Magnetic moments of Na3FeAl9Si5 (P-62m)

The starting structure is that of Mg3FeAl9Si5 (P-62m), with Mg replaced by Na.

VASP relaxed the atoms and the lattice in PBE, with PBE PAW potentials (Na_pv, Al, Si, Fe_pv), a 520 eV cutoff, Gaussian smearing of 0.1 eV and 5×5×3 k-points along the computed cell's own vectors. The spins are collinear and spin–orbit coupling is left out, so no moment has an orbital part. An atom's moment is the part within a sphere round it, so the atoms' moments needn't add up to the cell's.

Computing times, on virtual CPUs of a shared server
Method | k-points | Work | Runs | Total CPU time
PBE (VASP) | 5×5×3 | 1 cell of 18 atoms, relaxed | 3 | 12 min
A total includes any relaxation, mostly from another method's geometry, and further runs for band edges, spin states, other properties or references, whose cells and meshes can differ.

The PBE formation energy is against the pure elements, each relaxed by the same method, and has no fitted corrections. In a test on known compounds, such values lay typically 0.05 eV per atom from measured enthalpies, and over 0.18 in one case of ten. It doesn't show whether the crystal is stable against other compounds.

Net spin moment of the 18-atom cell: PBE gives 0.00 μB
Formation energy: PBE gives −0.065 eV/atom
Volume: PBE gives 17.59 Å³ per atom

In PBE the state given has no atom with a moment of 0.1 μB or more, and no gap or one of under 0.1 eV. Its spins started with sizes of 3 μB on Fe. The crystal was relaxed from a start with parallel spins. No antiparallel start was tried, and one might keep its moments. The relaxation kept the symmetry of the atoms and their starting spins. Any distortions of under 0.02 Å were then averaged out.

The crystal is hexagonal, P-62m (No. 189), with a = 6.714 Å, c = 8.111 Å. These and the sites are of the conventional cell, and the computed one has 18 atoms.

Element | Site | Position | Spin moment in PBE (μB)
Na | 3g | 0, 0.4373, 1/2 | 0.00
Al | 3f | 0, 0.3676, 0 | 0.00
Al | 6i | 0, 0.7513, 0.2159 | 0.00
Si | 4h | 1/3, 2/3, 0.2130 | 0.00
Si | 1b | 0, 0, 1/2 | 0.00
Fe | 1a | 0, 0, 0 | 0.00